Crystal record: Mn3Co13 (Cmm2)

Mn3Co13 was modelled from Rh3Co13 (Cmm2; itself made from Co by substitution) by replacing Rh by Mn.

Method
Structure relaxed by PBEsol in the program VASP. Also run on that structure: r2SCAN (GPAW). Relaxed separately: the machine-learned potential MACE-MPA-0.

Computing times, on virtual CPUs of a shared Intel Xeon server
Method | k-points | One run
PBEsol (VASP) | 7×7×4 | not given
r2SCAN (GPAW) | 7×7×4 | 40 min on 8 CPUs
MACE-MPA-0 | n/a | under 1 s on 1 CPU
One run is the wall time to compute the 16-atom cell from scratch, at fixed geometry with those k-points, plus any analysis of its bands, orbitals and charges, which differs between methods.

The formation energy's elemental references include antiferromagnetic fcc Mn. The density of states is a broadened average over interpolated bands, and can be 20% or more from the value at the Fermi level itself. The spins were started parallel, and another order may lie lower. A review of the runs doubts the formation energy from r2SCAN (GPAW), as the result may owe much to the strain of another method's geometry.

Structure
The crystal is orthorhombic (Cmm2). Its primitive cell in POSCAR format:
Mn3Co13
1.0
2.4419 -3.9112 0
2.4419 3.9112 0
0 0 8.497
Co Mn
13 3
Direct
0.75 0.75 0.8342
0 0 0.5835
0 0.5 0.6681
0.2498 0.2498 0.3317
0.25 0.75 0.4172
0.5 0 0.1658
0.25 0.25 0.8342
0.5 0.5 0.5834
0.5 0 0.6681
0.7502 0.7502 0.3317
0.75 0.25 0.4172
0 0 0.0817
0 0.5 0.1658
0.7488 0.2512 0.9189
0.5 0.5 0.0798
0.2512 0.7488 0.9189

Stability
At 0 K, MACE-MPA-0 finds no imaginary vibration in a supercell of 64 atoms.

Properties
Property | Method and value
Formation energy (eV/atom) | MACE-MPA-0 gives 0.035
Spin moment per atom (μB) | r2SCAN gives 1.87
Volume per atom (Å³) | MACE-MPA-0 gives 10.94
Bulk modulus (GPa) | MACE-MPA-0 gives 107
Density of states within 0.4 eV of E_F (states/eV per atom) | r2SCAN gives 1.06